Relaxed structures: MgMnSe2

Hydrostatic pressure was applied to MgMnSe2. The atoms and the lattice relaxed at each pressure.

MgMnSe2 (P4/mmm), spin-polarized, not the ground state, relaxed in PBEsol (VASP):
{"group": "P4/mmm", "cell": {"a": 3.794, "c": 16.213}, "sites": [["Mg", "1b", 0, 0, 0.5], ["Mg", "2h", 0.5, 0.5, 0.3312], ["Mn", "1c", 0.5, 0.5, 0], ["Mn", "2g", 0, 0, 0.1639], ["Se", "1a", 0, 0, 0], ["Se", "1d", 0.5, 0.5, 0.5], ["Se", "2g", 0, 0, 0.3296], ["Se", "2h", 0.5, 0.5, 0.1639]]}

MgMnSe2 (P4/mmm), spin-polarized, not the ground state, relaxed in LDA (our DFT code):
{"group": "P4/mmm", "cell": {"a": 3.725, "c": 15.887}, "sites": [["Mg", "1b", 0, 0, 0.5], ["Mg", "2h", 0.5, 0.5, 0.3294], ["Mn", "1c", 0.5, 0.5, 0], ["Mn", "2g", 0, 0, 0.161], ["Se", "1a", 0, 0, 0], ["Se", "1d", 0.5, 0.5, 0.5], ["Se", "2g", 0, 0, 0.3267], ["Se", "2h", 0.5, 0.5, 0.1615]]}

MgMnSe2 (P4/mmm), spin-polarized, not the ground state, relaxed in r2SCAN (our DFT code):
{"group": "P4/mmm", "cell": {"a": 3.865, "c": 16.41}, "sites": [["Mg", "1b", 0, 0, 0.5], ["Mg", "2h", 0.5, 0.5, 0.333], ["Mn", "1c", 0.5, 0.5, 0], ["Mn", "2g", 0, 0, 0.1669], ["Se", "1a", 0, 0, 0], ["Se", "1d", 0.5, 0.5, 0.5], ["Se", "2g", 0, 0, 0.333], ["Se", "2h", 0.5, 0.5, 0.1664]]}

MgMnSe2 (P4/mmm), spin-polarized, not the ground state, relaxed in MS-B86bl (VASP):
{"group": "P4/mmm", "cell": {"a": 3.889, "c": 16.46}, "sites": [["Mg", "1b", 0, 0, 0.5], ["Mg", "2h", 0.5, 0.5, 0.3325], ["Mn", "1c", 0.5, 0.5, 0], ["Mn", "2g", 0, 0, 0.1665], ["Se", "1a", 0, 0, 0], ["Se", "1d", 0.5, 0.5, 0.5], ["Se", "2g", 0, 0, 0.3324], ["Se", "2h", 0.5, 0.5, 0.1658]]}

MgMnSe2 (P4/mmm), spin-polarized, not the ground state, relaxed in HSE06 (our DFT code):
{"group": "P4/mmm", "cell": {"a": 3.871, "c": 16.427}, "sites": [["Mg", "1b", 0, 0, 0.5], ["Mg", "2h", 0.5, 0.5, 0.3336], ["Mn", "1c", 0.5, 0.5, 0], ["Mn", "2g", 0, 0, 0.1674], ["Se", "1a", 0, 0, 0], ["Se", "1d", 0.5, 0.5, 0.5], ["Se", "2g", 0, 0, 0.3337], ["Se", "2h", 0.5, 0.5, 0.1671]]}

MgMnSe2 (P4/mmm), at 2.5 GPa, spin-polarized, not the ground state, relaxed in PBEsol (VASP):
{"group": "P4/mmm", "cell": {"a": 3.744, "c": 15.992}, "sites": [["Mg", "1b", 0, 0, 0.5], ["Mg", "2h", 0.5, 0.5, 0.3311], ["Mn", "1c", 0.5, 0.5, 0], ["Mn", "2g", 0, 0, 0.1632], ["Se", "1a", 0, 0, 0], ["Se", "1d", 0.5, 0.5, 0.5], ["Se", "2g", 0, 0, 0.3291], ["Se", "2h", 0.5, 0.5, 0.1638]]}

MgMnSe2 (P4/mmm), at 2.5 GPa, spin-polarized, not the ground state, relaxed in LDA (our DFT code):
{"group": "P4/mmm", "cell": {"a": 3.684, "c": 15.681}, "sites": [["Mg", "1b", 0, 0, 0.5], ["Mg", "2h", 0.5, 0.5, 0.3293], ["Mn", "1c", 0.5, 0.5, 0], ["Mn", "2g", 0, 0, 0.1608], ["Se", "1a", 0, 0, 0], ["Se", "1d", 0.5, 0.5, 0.5], ["Se", "2g", 0, 0, 0.3265], ["Se", "2h", 0.5, 0.5, 0.1608]]}

MgMnSe2 (P4/mmm), at 2.5 GPa, spin-polarized, not the ground state, relaxed in r2SCAN (our DFT code):
{"group": "P4/mmm", "cell": {"a": 3.822, "c": 16.231}, "sites": [["Mg", "1b", 0, 0, 0.5], ["Mg", "2h", 0.5, 0.5, 0.3332], ["Mn", "1c", 0.5, 0.5, 0], ["Mn", "2g", 0, 0, 0.167], ["Se", "1a", 0, 0, 0], ["Se", "1d", 0.5, 0.5, 0.5], ["Se", "2g", 0, 0, 0.3331], ["Se", "2h", 0.5, 0.5, 0.1666]]}

MgMnSe2 (P4/mmm), at 2.5 GPa, spin-polarized, not the ground state, relaxed in HSE06 (our DFT code):
{"group": "P4/mmm", "cell": {"a": 3.828, "c": 16.244}, "sites": [["Mg", "1b", 0, 0, 0.5], ["Mg", "2h", 0.5, 0.5, 0.3338], ["Mn", "1c", 0.5, 0.5, 0], ["Mn", "2g", 0, 0, 0.1676], ["Se", "1a", 0, 0, 0], ["Se", "1d", 0.5, 0.5, 0.5], ["Se", "2g", 0, 0, 0.3338], ["Se", "2h", 0.5, 0.5, 0.1672]]}

MgMnSe2 (P4/mmm), at 5 GPa, spin-polarized, not the ground state, relaxed in PBEsol (VASP):
{"group": "P4/mmm", "cell": {"a": 3.702, "c": 15.791}, "sites": [["Mg", "1b", 0, 0, 0.5], ["Mg", "2h", 0.5, 0.5, 0.3309], ["Mn", "1c", 0.5, 0.5, 0], ["Mn", "2g", 0, 0, 0.1626], ["Se", "1a", 0, 0, 0], ["Se", "1d", 0.5, 0.5, 0.5], ["Se", "2g", 0, 0, 0.3286], ["Se", "2h", 0.5, 0.5, 0.1634]]}

MgMnSe2 (P4/mmm), at 5 GPa, spin-polarized, not the ground state, relaxed in LDA (our DFT code):
{"group": "P4/mmm", "cell": {"a": 3.647, "c": 15.5}, "sites": [["Mg", "1b", 0, 0, 0.5], ["Mg", "2h", 0.5, 0.5, 0.3292], ["Mn", "1c", 0.5, 0.5, 0], ["Mn", "2g", 0, 0, 0.1605], ["Se", "1a", 0, 0, 0], ["Se", "1d", 0.5, 0.5, 0.5], ["Se", "2g", 0, 0, 0.3262], ["Se", "2h", 0.5, 0.5, 0.1598]]}

MgMnSe2 (P4/mmm), at 5 GPa, spin-polarized, not the ground state, relaxed in r2SCAN (our DFT code):
{"group": "P4/mmm", "cell": {"a": 3.784, "c": 16.076}, "sites": [["Mg", "1b", 0, 0, 0.5], ["Mg", "2h", 0.5, 0.5, 0.3334], ["Mn", "1c", 0.5, 0.5, 0], ["Mn", "2g", 0, 0, 0.1672], ["Se", "1a", 0, 0, 0], ["Se", "1d", 0.5, 0.5, 0.5], ["Se", "2g", 0, 0, 0.3333], ["Se", "2h", 0.5, 0.5, 0.1667]]}

MgMnSe2 (P4/mmm), at 5 GPa, spin-polarized, not the ground state, relaxed in HSE06 (our DFT code):
{"group": "P4/mmm", "cell": {"a": 3.791, "c": 16.084}, "sites": [["Mg", "1b", 0, 0, 0.5], ["Mg", "2h", 0.5, 0.5, 0.3339], ["Mn", "1c", 0.5, 0.5, 0], ["Mn", "2g", 0, 0, 0.1677], ["Se", "1a", 0, 0, 0], ["Se", "1d", 0.5, 0.5, 0.5], ["Se", "2g", 0, 0, 0.3339], ["Se", "2h", 0.5, 0.5, 0.1673]]}

MgMnSe2 (P4/mmm), at 10 GPa, spin-polarized, not the ground state, relaxed in PBEsol (VASP):
{"group": "P4/mmm", "cell": {"a": 3.638, "c": 15.473}, "sites": [["Mg", "1b", 0, 0, 0.5], ["Mg", "2h", 0.5, 0.5, 0.3306], ["Mn", "1c", 0.5, 0.5, 0], ["Mn", "2g", 0, 0, 0.1623], ["Se", "1a", 0, 0, 0], ["Se", "1d", 0.5, 0.5, 0.5], ["Se", "2g", 0, 0, 0.3281], ["Se", "2h", 0.5, 0.5, 0.1626]]}

MgMnSe2 (P4/mmm), at 10 GPa, spin-polarized, not the ground state, relaxed in LDA (our DFT code):
{"group": "P4/mmm", "cell": {"a": 3.585, "c": 15.223}, "sites": [["Mg", "1b", 0, 0, 0.5], ["Mg", "2h", 0.5, 0.5, 0.3292], ["Mn", "1c", 0.5, 0.5, 0], ["Mn", "2g", 0, 0, 0.1605], ["Se", "1a", 0, 0, 0], ["Se", "1d", 0.5, 0.5, 0.5], ["Se", "2g", 0, 0, 0.3261], ["Se", "2h", 0.5, 0.5, 0.1593]]}

MgMnSe2 (P4/mmm), at 10 GPa, spin-polarized, not the ground state, relaxed in r2SCAN (our DFT code):
{"group": "P4/mmm", "cell": {"a": 3.714, "c": 15.821}, "sites": [["Mg", "1b", 0, 0, 0.5], ["Mg", "2h", 0.5, 0.5, 0.3336], ["Mn", "1c", 0.5, 0.5, 0], ["Mn", "2g", 0, 0, 0.1672], ["Se", "1a", 0, 0, 0], ["Se", "1d", 0.5, 0.5, 0.5], ["Se", "2g", 0, 0, 0.3334], ["Se", "2h", 0.5, 0.5, 0.1669]]}

MgMnSe2 (P4/mmm), at 10 GPa, spin-polarized, not the ground state, relaxed in MS-B86bl (VASP):
{"group": "P4/mmm", "cell": {"a": 3.711, "c": 15.879}, "sites": [["Mg", "1b", 0, 0, 0.5], ["Mg", "2h", 0.5, 0.5, 0.333], ["Mn", "1c", 0.5, 0.5, 0], ["Mn", "2g", 0, 0, 0.1666], ["Se", "1a", 0, 0, 0], ["Se", "1d", 0.5, 0.5, 0.5], ["Se", "2g", 0, 0, 0.3325], ["Se", "2h", 0.5, 0.5, 0.166]]}

MgMnSe2 (P4/mmm), at 10 GPa, spin-polarized, not the ground state, relaxed in HSE06 (our DFT code):
{"group": "P4/mmm", "cell": {"a": 3.727, "c": 15.814}, "sites": [["Mg", "1b", 0, 0, 0.5], ["Mg", "2h", 0.5, 0.5, 0.334], ["Mn", "1c", 0.5, 0.5, 0], ["Mn", "2g", 0, 0, 0.1678], ["Se", "1a", 0, 0, 0], ["Se", "1d", 0.5, 0.5, 0.5], ["Se", "2g", 0, 0, 0.3341], ["Se", "2h", 0.5, 0.5, 0.1675]]}
